Relaxed structures: AgAlS2

In AgAlS2, one Ag atom in 8 was replaced by Sc, Hf or Re. All runs used one cell of 32 atoms, in which the atoms and the lattice relaxed.

AgAlS2 (I-42d), relaxed in r2SCAN50:
{"group": "I-42d", "cell": {"a": 5.75, "c": 10.227}, "sites": [["Ag", "4a", 0, 0, 0], ["Al", "4b", 0, 0, 0.5], ["S", "8d", 0.2003, 0.25, 0.625]]}

Sc substituting for Ag in AgAlS2 (I-42d), 1 in 8, spin-polarized, relaxed in r2SCAN:
{"group": "I-4", "cell": {"a": 8.134, "c": 20.709}, "sites": [["Ag", "2a", 0, 0, 0], ["Ag", "2c", 0, 0.5, 0.25], ["Ag", "2d", 0, 0.5, 0.75], ["Ag", "8g", 0.2482, 0.7509, 0.6239], ["Al", "4e", 0, 0, 0.2495], ["Al", "4f", 0, 0.5, 0.0021], ["Al", "8g", 0.2494, 0.2505, 0.1263], ["S", "8g", 0.0208, 0.7721, 0.8127], ["S", "8g", 0.0216, 0.7731, 0.3122], ["S", "8g", 0.0236, 0.2717, 0.0632], ["S", "8g", 0.0251, 0.2734, 0.5618], ["Sc", "2b", 0, 0, 0.5]]}

Sc substituting for Ag in AgAlS2 (I-42d), 1 in 8, spin-polarized, relaxed in PBEsol:
{"group": "I-4", "cell": {"a": 7.991, "c": 20.896}, "sites": [["Ag", "2a", 0, 0, 0], ["Ag", "2c", 0, 0.5, 0.25], ["Ag", "2d", 0, 0.5, 0.75], ["Ag", "8g", 0.2456, 0.2459, 0.3776], ["Al", "4e", 0, 0, 0.2488], ["Al", "4f", 0, 0.5, 0.0029], ["Al", "8g", 0.2485, 0.2503, 0.1268], ["S", "8g", 0.0143, 0.7676, 0.8133], ["S", "8g", 0.0175, 0.7695, 0.3118], ["S", "8g", 0.0196, 0.2669, 0.0633], ["S", "8g", 0.0231, 0.2698, 0.5616], ["Sc", "2b", 0, 0, 0.5]]}

Sc substituting for Ag in AgAlS2 (I-42d), 1 in 8, spin-polarized, relaxed in r2SCAN50:
{"group": "I-4", "cell": {"a": 8.151, "c": 20.564}, "sites": [["Ag", "2a", 0, 0, 0], ["Ag", "2c", 0, 0.5, 0.25], ["Ag", "2d", 0, 0.5, 0.75], ["Ag", "8g", 0.2486, 0.2488, 0.3751], ["Al", "4e", 0, 0, 0.249], ["Al", "4f", 0, 0.5, 0.0022], ["Al", "8g", 0.2482, 0.7499, 0.3742], ["S", "8g", 0.0244, 0.7743, 0.813], ["S", "8g", 0.0244, 0.7755, 0.3116], ["S", "8g", 0.0255, 0.2742, 0.0632], ["S", "8g", 0.0267, 0.2766, 0.5619], ["Sc", "2b", 0, 0, 0.5]]}

Sc substituting for Ag in AgAlS2 (I-42d), 1 in 8, spin-polarized, relaxed in HSE06:
{"group": "I-4", "cell": {"a": 8.146, "c": 20.847}, "sites": [["Ag", "2a", 0, 0, 0], ["Ag", "2c", 0, 0.5, 0.25], ["Ag", "2d", 0, 0.5, 0.75], ["Ag", "8g", 0.2477, 0.248, 0.376], ["Al", "4e", 0, 0, 0.2489], ["Al", "4f", 0, 0.5, 0.0025], ["Al", "8g", 0.2484, 0.7499, 0.3738], ["S", "8g", 0.0217, 0.7725, 0.8132], ["S", "8g", 0.0225, 0.7741, 0.3117], ["S", "8g", 0.0244, 0.2724, 0.0633], ["S", "8g", 0.026, 0.2743, 0.5614], ["Sc", "2b", 0, 0, 0.5]]}

Hf substituting for Ag in AgAlS2 (I-42d), 1 in 8, spin-polarized, relaxed in r2SCAN:
{"group": "I-4", "cell": {"a": 8.117, "c": 20.701}, "sites": [["Ag", "2a", 0, 0, 0], ["Ag", "2c", 0, 0.5, 0.25], ["Ag", "2d", 0, 0.5, 0.75], ["Ag", "8g", 0.2433, 0.7544, 0.623], ["Al", "4e", 0, 0, 0.2481], ["Al", "4f", 0, 0.5, 0.004], ["Al", "8g", 0.2482, 0.7501, 0.3743], ["Hf", "2b", 0, 0, 0.5], ["S", "8g", 0.0201, 0.7709, 0.8138], ["S", "8g", 0.0221, 0.2704, 0.064], ["S", "8g", 0.0222, 0.7736, 0.3113], ["S", "8g", 0.0264, 0.2718, 0.5593]]}

Hf substituting for Ag in AgAlS2 (I-42d), 1 in 8, spin-polarized, relaxed in PBEsol:
{"group": "I-4", "cell": {"a": 7.979, "c": 20.912}, "sites": [["Ag", "2a", 0, 0, 0], ["Ag", "2c", 0, 0.5, 0.25], ["Ag", "2d", 0, 0.5, 0.75], ["Ag", "8g", 0.2421, 0.2427, 0.3783], ["Al", "4e", 0, 0, 0.2477], ["Al", "4f", 0, 0.5, 0.0052], ["Al", "8g", 0.2491, 0.7499, 0.3733], ["Hf", "2b", 0, 0, 0.5], ["S", "8g", 0.0131, 0.7665, 0.8141], ["S", "8g", 0.0181, 0.7701, 0.3111], ["S", "8g", 0.0192, 0.2652, 0.0642], ["S", "8g", 0.0235, 0.2695, 0.5596]]}

Hf substituting for Ag in AgAlS2 (I-42d), 1 in 8, spin-polarized, relaxed in HSE06:
{"group": "I-4", "cell": {"a": 8.136, "c": 20.818}, "sites": [["Ag", "2a", 0, 0, 0], ["Ag", "2c", 0, 0.5, 0.25], ["Ag", "2d", 0, 0.5, 0.75], ["Ag", "8g", 0.2439, 0.7538, 0.623], ["Al", "4e", 0, 0, 0.2482], ["Al", "4f", 0, 0.5, 0.0042], ["Al", "8g", 0.2479, 0.7496, 0.374], ["Hf", "2b", 0, 0, 0.5], ["S", "8g", 0.021, 0.7716, 0.8138], ["S", "8g", 0.0225, 0.7745, 0.3115], ["S", "8g", 0.0231, 0.2711, 0.0638], ["S", "8g", 0.0276, 0.2716, 0.5592]]}

Re substituting for Ag in AgAlS2 (I-42d), 1 in 8, spin-polarized, relaxed in r2SCAN:
{"group": "I-4", "cell": {"a": 8.066, "c": 20.582}, "sites": [["Ag", "2a", 0, 0, 0], ["Ag", "2c", 0, 0.5, 0.25], ["Ag", "2d", 0, 0.5, 0.75], ["Ag", "8g", 0.2353, 0.7537, 0.6227], ["Al", "4e", 0, 0, 0.2471], ["Al", "4f", 0, 0.5, 0.0037], ["Al", "8g", 0.2468, 0.7524, 0.3762], ["Re", "2b", 0, 0, 0.5], ["S", "8g", 0.019, 0.2704, 0.0647], ["S", "8g", 0.021, 0.7688, 0.8151], ["S", "8g", 0.0224, 0.7743, 0.3112], ["S", "8g", 0.0264, 0.2594, 0.5541]]}

Re substituting for Ag in AgAlS2 (I-42d), 1 in 8, spin-polarized, relaxed in PBEsol:
{"group": "I-4", "cell": {"a": 7.93, "c": 20.774}, "sites": [["Ag", "2a", 0, 0, 0], ["Ag", "2c", 0, 0.5, 0.25], ["Ag", "2d", 0, 0.5, 0.75], ["Ag", "8g", 0.2359, 0.7538, 0.6222], ["Al", "4e", 0, 0, 0.2472], ["Al", "4f", 0, 0.5, 0.0031], ["Al", "8g", 0.2467, 0.7518, 0.3759], ["Re", "2b", 0, 0, 0.5], ["S", "8g", 0.0155, 0.2665, 0.0643], ["S", "8g", 0.0165, 0.7651, 0.815], ["S", "8g", 0.0178, 0.7703, 0.3114], ["S", "8g", 0.0226, 0.2548, 0.5549]]}
